Relaxed structures: ScPt6In

In ScPt6In, one In atom in 4 was replaced by Al, Ge or Cd. All runs used one cell of 32 atoms, in which the atoms and the lattice relaxed.

Al substituting for In in ScPt6In (P4/mmm), 1 in 4, relaxed in r2SCAN (VASP):
{"group": "I4/mmm", "cell": {"a": 7.98, "c": 15.906}, "sites": [["Al", "2a", 0, 0, 0], ["In", "2b", 0, 0, 0.5], ["In", "4c", 0, 0.5, 0], ["Pt", "8f", 0.25, 0.25, 0.25], ["Pt", "8h", 0.243, 0.243, 0], ["Pt", "16n", 0, 0.2456, 0.1256], ["Pt", "16n", 0, 0.2512, 0.374], ["Sc", "4d", 0, 0.5, 0.25], ["Sc", "4e", 0, 0, 0.2514]]}

Al substituting for In in ScPt6In (P4/mmm), 1 in 4, relaxed in PBEsol (GPAW):
{"group": "I4/mmm", "cell": {"a": 7.927, "c": 15.805}, "sites": [["Al", "2a", 0, 0, 0], ["In", "2b", 0, 0, 0.5], ["In", "4c", 0, 0.5, 0], ["Pt", "8f", 0.25, 0.25, 0.25], ["Pt", "8h", 0.2437, 0.2437, 0], ["Pt", "16n", 0, 0.246, 0.1259], ["Pt", "16n", 0, 0.2511, 0.3738], ["Sc", "4d", 0, 0.5, 0.25], ["Sc", "4e", 0, 0, 0.2512]]}

Ge substituting for In in ScPt6In (P4/mmm), 1 in 4, relaxed in r2SCAN (VASP):
{"group": "I4/mmm", "cell": {"a": 7.977, "c": 15.983}, "sites": [["Ge", "2a", 0, 0, 0], ["In", "2b", 0, 0, 0.5], ["In", "4c", 0, 0.5, 0], ["Pt", "8f", 0.25, 0.25, 0.25], ["Pt", "8h", 0.243, 0.243, 0], ["Pt", "16n", 0, 0.2477, 0.1272], ["Pt", "16n", 0, 0.251, 0.3741], ["Sc", "4d", 0, 0.5, 0.25], ["Sc", "4e", 0, 0, 0.2521]]}

Ge substituting for In in ScPt6In (P4/mmm), 1 in 4, relaxed in PBEsol (GPAW):
{"group": "I4/mmm", "cell": {"a": 7.923, "c": 15.873}, "sites": [["Ge", "2a", 0, 0, 0], ["In", "2b", 0, 0, 0.5], ["In", "4c", 0, 0.5, 0], ["Pt", "8f", 0.25, 0.25, 0.25], ["Pt", "8h", 0.2437, 0.2437, 0], ["Pt", "16n", 0, 0.2478, 0.1272], ["Pt", "16n", 0, 0.251, 0.3739], ["Sc", "4d", 0, 0.5, 0.25], ["Sc", "4e", 0, 0, 0.2519]]}

Cd substituting for In in ScPt6In (P4/mmm), 1 in 4, relaxed in r2SCAN (VASP):
{"group": "I4/mmm", "cell": {"a": 8.002, "c": 15.993}, "sites": [["Cd", "2a", 0, 0, 0], ["In", "2b", 0, 0, 0.5], ["In", "4c", 0, 0.5, 0], ["Pt", "8f", 0.25, 0.25, 0.25], ["Pt", "8h", 0.2491, 0.2491, 0.5], ["Pt", "16n", 0, 0.2498, 0.3727], ["Pt", "16n", 0, 0.2503, 0.127], ["Sc", "4d", 0, 0.5, 0.25], ["Sc", "4e", 0, 0, 0.2493]]}

Cd substituting for In in ScPt6In (P4/mmm), 1 in 4, relaxed in PBEsol (GPAW):
{"group": "I4/mmm", "cell": {"a": 7.944, "c": 15.874}, "sites": [["Cd", "2a", 0, 0, 0], ["In", "2b", 0, 0, 0.5], ["In", "4c", 0, 0.5, 0], ["Pt", "8f", 0.25, 0.25, 0.25], ["Pt", "8h", 0.2496, 0.2496, 0.5], ["Pt", "16n", 0, 0.2499, 0.3727], ["Pt", "16n", 0, 0.25, 0.1271], ["Sc", "4d", 0, 0.5, 0.25], ["Sc", "4e", 0, 0, 0.2494]]}
